Relaxed structures: Tl2SnCl6

Biaxial strain was applied to Tl2SnCl6 in the (001) plane. Positive strain is tensile. The atoms and the rest of the lattice relaxed, so that the only stress is the imposed one.

Tl2SnCl6 (Fm-3m), relaxed in PBEsol (VASP):
{"group": "Fm-3m", "cell": {"a": 9.865}, "sites": [["Cl", "24e", 0, 0, 0.2473], ["Sn", "4a", 0, 0, 0], ["Tl", "8c", 0.25, 0.25, 0.25]]}

Tl2SnCl6 (Fm-3m), relaxed in LDA (GPAW):
{"group": "Fm-3m", "cell": {"a": 9.582}, "sites": [["Cl", "24e", 0, 0, 0.2522], ["Sn", "4a", 0, 0, 0], ["Tl", "8c", 0.25, 0.25, 0.25]]}

Tl2SnCl6 (Fm-3m), relaxed in MS2 (VASP):
{"group": "Fm-3m", "cell": {"a": 10.001}, "sites": [["Cl", "24e", 0, 0, 0.2436], ["Sn", "4a", 0, 0, 0], ["Tl", "8c", 0.25, 0.25, 0.25]]}

Tl2SnCl6 (Fm-3m), -1.5% biaxial strain in the (001) plane, relaxed in PBEsol (VASP):
{"group": "I4/mmm", "cell": {"a": 6.871, "c": 10.018}, "sites": [["Cl", "4e", 0, 0, 0.2444], ["Cl", "8h", 0.2498, 0.2498, 0.5], ["Sn", "2a", 0, 0, 0], ["Tl", "4d", 0, 0.5, 0.25]]}

Tl2SnCl6 (Fm-3m), -1.5% biaxial strain in the (001) plane, relaxed in LDA (CP2K):
{"group": "I4/mmm", "cell": {"a": 6.712, "c": 9.793}, "sites": [["Cl", "4e", 0, 0, 0.2486], ["Cl", "8h", 0.2456, 0.2456, 0.5], ["Sn", "2a", 0, 0, 0], ["Tl", "4d", 0, 0.5, 0.25]]}

Tl2SnCl6 (Fm-3m), -0.75% biaxial strain in the (001) plane, relaxed in PBEsol (VASP):
{"group": "I4/mmm", "cell": {"a": 6.924, "c": 9.943}, "sites": [["Cl", "4e", 0, 0, 0.2458], ["Cl", "8h", 0.2487, 0.2487, 0], ["Sn", "2a", 0, 0, 0], ["Tl", "4d", 0, 0.5, 0.25]]}

Tl2SnCl6 (Fm-3m), -0.75% biaxial strain in the (001) plane, relaxed in LDA (CP2K):
{"group": "I4/mmm", "cell": {"a": 6.763, "c": 9.715}, "sites": [["Cl", "4e", 0, 0, 0.25], ["Cl", "8h", 0.247, 0.247, 0.5], ["Sn", "2a", 0, 0, 0], ["Tl", "4d", 0, 0.5, 0.25]]}

Tl2SnCl6 (Fm-3m), +0.75% biaxial strain in the (001) plane, relaxed in PBEsol (VASP):
{"group": "I4/mmm", "cell": {"a": 7.028, "c": 9.788}, "sites": [["Cl", "4e", 0, 0, 0.2488], ["Cl", "8h", 0.2458, 0.2458, 0], ["Sn", "2a", 0, 0, 0], ["Tl", "4d", 0, 0.5, 0.25]]}

Tl2SnCl6 (Fm-3m), +0.75% biaxial strain in the (001) plane, relaxed in LDA (CP2K):
{"group": "I4/mmm", "cell": {"a": 6.865, "c": 9.555}, "sites": [["Cl", "4e", 0, 0, 0.2533], ["Cl", "8h", 0.2499, 0.2499, 0.5], ["Sn", "2a", 0, 0, 0], ["Tl", "4d", 0, 0.5, 0.25]]}

Tl2SnCl6 (Fm-3m), +1.5% biaxial strain in the (001) plane, relaxed in PBEsol (VASP):
{"group": "I4/mmm", "cell": {"a": 7.081, "c": 9.708}, "sites": [["Cl", "4e", 0, 0, 0.2505], ["Cl", "8h", 0.2443, 0.2443, 0], ["Sn", "2a", 0, 0, 0], ["Tl", "4d", 0, 0.5, 0.25]]}

Tl2SnCl6 (Fm-3m), +1.5% biaxial strain in the (001) plane, relaxed in LDA (GPAW):
{"group": "I4/mmm", "cell": {"a": 6.877, "c": 9.417}, "sites": [["Cl", "4e", 0, 0, 0.2557], ["Cl", "8h", 0.2492, 0.2492, 0], ["Sn", "2a", 0, 0, 0], ["Tl", "4d", 0, 0.5, 0.25]]}

Tl2SnCl6 (Fm-3m), +1.5% biaxial strain in the (001) plane, relaxed in MS2 (VASP):
{"group": "I4/mmm", "cell": {"a": 7.181, "c": 9.846}, "sites": [["Cl", "4e", 0, 0, 0.2467], ["Cl", "8h", 0.2405, 0.2405, 0], ["Sn", "2a", 0, 0, 0], ["Tl", "4d", 0, 0.5, 0.25]]}

Tl2SnCl6 (Fm-3m), +1.5% biaxial strain in the (001) plane, other dimensions held, relaxed in PBEsol (VASP):
{"group": "I4/mmm", "cell": {"a": 7.081, "c": 9.866}, "sites": [["Cl", "4e", 0, 0, 0.2472], ["Cl", "8h", 0.2443, 0.2443, 0], ["Sn", "2a", 0, 0, 0], ["Tl", "4d", 0, 0.5, 0.25]]}

Tl2SnCl6 (Fm-3m), +1.5% biaxial strain in the (001) plane, other dimensions held, relaxed in LDA (CP2K):
{"group": "I4/mmm", "cell": {"a": 6.916, "c": 9.637}, "sites": [["Cl", "4e", 0, 0, 0.2516], ["Cl", "8h", 0.2487, 0.2487, 0], ["Sn", "2a", 0, 0, 0], ["Tl", "4d", 0, 0.5, 0.25]]}
